Relaxed structures: Mg3Rh2NiIn3

One point defect at a time was put into Mg3Rh2NiIn3: In-on-Mg antisite; Mg-on-Rh antisite; Ni-on-Rh antisite. The perfect cell has 27 atoms. Its lattice was held, and the atoms relaxed.

A neutral In-on-Mg antisite in Mg3Rh2NiIn3 (P-62m), 27-atom cell, relaxed in r2SCAN:
{"group": "Amm2", "cell": {"a": 9.444, "b": 13.121, "c": 7.575}, "sites": [["In", "2a", 0, 0, 0.6109], ["In", "2b", 0.5, 0, 0.2821], ["In", "4c", 0.1674, 0, 0.2692], ["In", "4e", 0.5, 0.1408, 0.8599], ["In", "8f", 0.1705, 0.1411, 0.8649], ["Mg", "4c", 0.3335, 0, 0.6116], ["Mg", "4d", 0, 0.1953, 0.1947], ["Mg", "8f", 0.3341, 0.1943, 0.1959], ["Ni", "2a", 0, 0, 0.9916], ["Ni", "4c", 0.3398, 0, 0.9986], ["Rh", "4e", 0.5, 0.1666, 0.5012], ["Rh", "8f", 0.1663, 0.1648, 0.5004]]}

A neutral In-on-Mg antisite in Mg3Rh2NiIn3 (P-62m), 27-atom cell, relaxed in PBEsol:
{"group": "Amm2", "cell": {"a": 9.383, "b": 13.075, "c": 7.549}, "sites": [["In", "2a", 0, 0, 0.3893], ["In", "2b", 0.5, 0, 0.7177], ["In", "4c", 0.1673, 0, 0.7305], ["In", "4e", 0.5, 0.1409, 0.1402], ["In", "8f", 0.1704, 0.1411, 0.1353], ["Mg", "4c", 0.3335, 0, 0.388], ["Mg", "4d", 0, 0.1953, 0.8052], ["Mg", "8f", 0.334, 0.1943, 0.8043], ["Ni", "2a", 0, 0, 0.0084], ["Ni", "4c", 0.3398, 0, 0.0013], ["Rh", "4e", 0.5, 0.1666, 0.4988], ["Rh", "8f", 0.1663, 0.1648, 0.4995]]}

A neutral Mg-on-Rh antisite in Mg3Rh2NiIn3 (P-62m), 27-atom cell, relaxed in r2SCAN:
{"group": "P-6", "cell": {"a": 7.575, "c": 9.444}, "sites": [["In", "3j", 0.0107, 0.2592, 0], ["In", "6l", 0.2878, 0.0045, 0.3364], ["Mg", "1e", "2/3", "1/3", 0], ["Mg", "3k", 0.389, 0.3797, 0.5], ["Mg", "6l", 0.0236, 0.6232, 0.174], ["Ni", "1b", 0, 0, 0.5], ["Ni", "2g", 0, 0, 0.195], ["Rh", "1c", "1/3", "2/3", 0], ["Rh", "2h", "1/3", "2/3", 0.3449], ["Rh", "2i", "2/3", "1/3", 0.3174]]}

A neutral Mg-on-Rh antisite in Mg3Rh2NiIn3 (P-62m), 27-atom cell, relaxed in PBEsol:
{"group": "P-6", "cell": {"a": 7.549, "c": 9.383}, "sites": [["In", "3j", 0.0114, 0.261, 0], ["In", "6l", 0.2871, 0.0041, 0.3363], ["Mg", "1e", "2/3", "1/3", 0], ["Mg", "3k", 0.3895, 0.3795, 0.5], ["Mg", "6l", 0.0226, 0.623, 0.1743], ["Ni", "1b", 0, 0, 0.5], ["Ni", "2g", 0, 0, 0.193], ["Rh", "1c", "1/3", "2/3", 0], ["Rh", "2h", "1/3", "2/3", 0.3457], ["Rh", "2i", "2/3", "1/3", 0.3181]]}

A neutral Ni-on-Rh antisite in Mg3Rh2NiIn3 (P-62m), 27-atom cell, relaxed in r2SCAN:
{"group": "P-6", "cell": {"a": 7.575, "c": 9.444}, "sites": [["In", "3j", 0.2904, 0.0057, 0], ["In", "6l", 0.2759, 0.0001, 0.3325], ["Mg", "3k", 0.3925, 0.3897, 0.5], ["Mg", "6l", 0.0036, 0.6146, 0.1666], ["Ni", "1b", 0, 0, 0.5], ["Ni", "1e", "2/3", "1/3", 0], ["Ni", "2g", 0, 0, 0.1552], ["Rh", "1c", "1/3", "2/3", 0], ["Rh", "2h", "1/3", "2/3", 0.3336], ["Rh", "2i", "2/3", "1/3", 0.3276]]}

A neutral Ni-on-Rh antisite in Mg3Rh2NiIn3 (P-62m), 27-atom cell, relaxed in PBEsol:
{"group": "P-6", "cell": {"a": 7.549, "c": 9.383}, "sites": [["In", "3j", 0.2897, 0.0049, 0], ["In", "6l", 0.2762, 0.0001, 0.3325], ["Mg", "3k", 0.3919, 0.3898, 0.5], ["Mg", "6l", 0.0027, 0.6142, 0.1666], ["Ni", "1b", 0, 0, 0.5], ["Ni", "1e", "2/3", "1/3", 0], ["Ni", "2g", 0, 0, 0.1557], ["Rh", "1c", "1/3", "2/3", 0], ["Rh", "2h", "1/3", "2/3", 0.3335], ["Rh", "2i", "2/3", "1/3", 0.3287]]}
